Relaxed structures: Pt2SSe3

One point defect at a time was put into Pt2SSe3: S vacancy; S interstitial; H interstitial. The perfect cell has 24 atoms. Its lattice was held, and the atoms relaxed.

Pt2SSe3 (P3m1), relaxed in r2SCAN+D3(BJ) (VASP):
{"group": "P3m1", "cell": {"a": 3.684, "c": 10.407}, "sites": [["Pt", "1b", "1/3", "2/3", 0.0099], ["Pt", "1b", "1/3", "2/3", 0.494], ["S", "1a", 0, 0, 0.1231], ["Se", "1a", 0, 0, 0.621], ["Se", "1c", "2/3", "1/3", 0.3673], ["Se", "1c", "2/3", "1/3", 0.8848]]}

A neutral S vacancy in Pt2SSe3 (P3m1), 24-atom cell, relaxed in r2SCAN+D3(BJ) (VASP):
{"group": "P3m1", "cell": {"a": 7.367, "c": 10.407}, "sites": [["Pt", "1c", "2/3", "1/3", 0.5023], ["Pt", "1c", "2/3", "1/3", 0.9913], ["Pt", "3d", 0.1667, 0.3333, 0.5024], ["Pt", "3d", 0.1712, 0.3424, 0.997], ["S", "3d", 0.0043, 0.5022, 0.8807], ["Se", "1a", 0, 0, 0.3751], ["Se", "1b", "1/3", "2/3", 0.1334], ["Se", "1b", "1/3", "2/3", 0.6299], ["Se", "3d", 0.0014, 0.5007, 0.3755], ["Se", "3d", 0.3289, 0.1645, 0.113], ["Se", "3d", 0.3319, 0.1659, 0.6301]]}

A neutral S vacancy in Pt2SSe3 (P3m1), 24-atom cell, relaxed in rev-vdW-DF2 (VASP):
{"group": "P3m1", "cell": {"a": 7.469, "c": 9.886}, "sites": [["Pt", "1a", 0, 0, 0.5032], ["Pt", "1a", 0, 0, 0.9894], ["Pt", "3d", 0, 0.5, 0.5031], ["Pt", "3d", 0.5037, 0.0074, 0.9948], ["S", "3d", 0.3386, 0.1693, 0.8747], ["Se", "1b", "1/3", "2/3", 0.3693], ["Se", "1c", "2/3", "1/3", 0.1407], ["Se", "1c", "2/3", "1/3", 0.6369], ["Se", "3d", 0.1678, 0.3355, 0.6372], ["Se", "3d", 0.1692, 0.3384, 0.1165], ["Se", "3d", 0.3356, 0.1678, 0.3699]]}

A neutral S interstitial in Pt2SSe3 (P3m1), 24-atom cell, relaxed in r2SCAN+D3(BJ) (VASP):
25
Lattice="7.3673 0 0 -3.6836 6.3802 0 0 0 10.407" pbc="T T T"
Pt 3.648 2.147 0.118
Pt -1.706 5.238 0.149
Pt -0.06 2.158 0.184
Pt 1.785 5.353 0.184
Se 1.809 1.033 1.37
Se 3.693 4.297 1.37
Se 5.454 1.104 1.487
Se 0.057 4.221 1.584
Se 7.347 0.012 3.79
Se -1.832 3.219 3.762
Se 1.816 3.205 3.765
Se -0.02 6.357 3.762
Pt 3.671 2.134 4.986
Pt -0.017 2.146 5.08
Pt -1.861 5.328 5.083
Pt 1.816 5.322 5.08
Se 1.875 1.123 6.355
Se 5.468 1.097 6.364
Se 3.648 4.195 6.355
Se -0.025 4.268 6.425
S -2.738 5.834 8.612
S 6.697 0.387 9.168
S -1.824 3.169 9.375
S 1.79 3.22 9.363
S 0.028 6.375 9.375

A neutral S interstitial in Pt2SSe3 (P3m1), 24-atom cell, relaxed in rev-vdW-DF2 (VASP):
25
Lattice="7.4688 0 0 -3.7344 6.4681 0 0 0 9.8858" pbc="T T T"
Pt -0.057 2.191 0.141
Pt 3.702 2.175 0.078
Pt -1.73 5.311 0.136
Pt 1.809 5.422 0.141
Se 1.831 1.056 1.334
Se 3.735 4.354 1.334
Se 5.529 1.12 1.455
Se 0.061 4.277 1.529
Se -1.842 3.264 3.544
Se -0.013 6.431 3.544
Se 7.451 0.01 3.585
Se 1.83 3.255 3.555
Pt 3.722 2.163 4.721
Pt -0.017 2.176 4.876
Pt -1.88 5.398 4.862
Pt 1.841 5.395 4.876
Se 5.51 1.131 6.114
Se 1.929 1.155 6.11
Se 3.698 4.22 6.11
Se -0.025 4.327 6.215
S -2.786 5.92 8.107
S 6.786 0.394 8.649
S -1.853 3.216 8.829
S 1.823 3.26 8.803
S 0.023 6.465 8.829

A neutral H interstitial in Pt2SSe3 (P3m1), 24-atom cell, relaxed in r2SCAN+D3(BJ) (VASP):
25
Lattice="7.3673 0 0 -3.6836 6.3802 0 0 0 10.407" pbc="T T T"
Pt 0 2.392 0.081
Se 1.797 1.18 1.255
Se 5.57 1.18 1.255
Se 3.684 4.326 1.297
Se 0 4.59 1.439
Se -1.844 3.199 3.945
Se 1.844 3.199 3.945
Se 0 6.353 3.933
Se 0 0.005 3.95
Pt 3.684 2.123 5.241
Pt 0 2.133 5.262
Pt -1.846 5.314 5.273
Pt 1.846 5.314 5.273
Se 1.848 1.073 6.579
Se 5.52 1.073 6.579
Se 3.684 4.223 6.579
Se 0 4.258 6.594
S 3.684 6.007 8.962
S 3.684 0.092 9.211
S -1.809 3.292 9.246
S 1.809 3.292 9.246
H 0 1.051 9.285
Pt 3.684 2.218 10.39
Pt -1.847 5.403 10.389
Pt 1.847 5.403 10.389

A neutral H interstitial in Pt2SSe3 (P3m1), 24-atom cell, relaxed in rev-vdW-DF2 (VASP):
25
Lattice="7.4688 0 0 -3.7344 6.4681 0 0 0 9.8858" pbc="T T T"
Pt 0 2.405 0.067
Se 1.822 1.178 1.239
Se 5.647 1.178 1.239
Se 3.734 4.368 1.293
Se 0 4.625 1.42
Se 0 0.024 3.699
Se -1.874 3.254 3.699
Se 1.874 3.254 3.699
Se 0 6.446 3.68
Pt 0 2.177 5.012
Pt 3.734 2.163 4.99
Pt -1.872 5.404 5.019
Pt 1.872 5.404 5.019
Se 1.877 1.099 6.321
Se 5.591 1.099 6.321
Se 0 4.332 6.337
Se 3.734 4.3 6.321
S 3.734 6.091 8.446
S 3.734 0.079 8.683
S -1.836 3.325 8.723
S 1.836 3.325 8.723
H 0 1.091 8.785
Pt 3.734 2.233 9.859
Pt -1.876 5.461 9.857
Pt 1.876 5.461 9.857
